Fe2NiPdB4 (Pm)

Fe2NiPdB4 was built from FeNiB2 (Pmc21; itself made from CoB by substitution) by making a 1 + 1 superlattice of Ni and Mn (001) planes (on the ordered crystal's own axes), then replacing Mn by Pd.

Method
The geometry is from PBEsol (VASP, 520 eV cutoff) under symmetry constraints. Values from the machine-learned potential MACE-MPA-0 follow a separate relaxation.

Computing times, on virtual CPUs of a shared server
Method | k-points | One run
PBEsol (VASP) | 13×10×7 | 3 min on 12 CPUs
MACE-MPA-0 | n/a | under 1 s on 1 CPU
One run is the wall time to compute the 8-atom cell from scratch, at fixed geometry with those k-points, plus any analysis of its bands, orbitals and charges, which differs between methods.

The density of states is a broadened average over interpolated bands, and can be 20% or more from the value at the Fermi level itself. The spins were started parallel, and another order may lie lower.

Structure
data_Fe2NiPdB4
_symmetry_space_group_name_H-M 'Pm'
_symmetry_Int_Tables_number 6
_cell_length_a 4.005
_cell_length_b 3.067
_cell_length_c 5.399
_cell_angle_alpha 90
_cell_angle_beta 91.4
_cell_angle_gamma 90
loop_
_atom_site_label
_atom_site_fract_x
_atom_site_fract_y
_atom_site_fract_z
B1 0.3788 0 0.5199
B2 0.1505 0.5 0.4572
B3 0.8615 0.5 0.9847
B4 0.6106 0 0.0431
Fe1 0.6209 0.5 0.314
Fe2 0.3792 0.5 0.832
Pd1 0.8749 0 0.6759
Ni1 0.1235 0 0.1733

Properties
Formation energy (eV/atom): PBEsol gives −0.285, MACE-MPA-0 gives −0.160
Spin moment per atom (μB): PBEsol gives 0.03
Volume per atom (Å³): PBEsol gives 8.29, MACE-MPA-0 gives 8.51
Bulk modulus (GPa): MACE-MPA-0 gives 232
Density of states at E_F (states/eV per atom): PBEsol gives 0.34

It has no band gap in PBEsol, and the states at the Fermi level are mainly Fe d.

Stability
At 0 K, MACE-MPA-0 finds no imaginary vibration in a supercell of 32 atoms.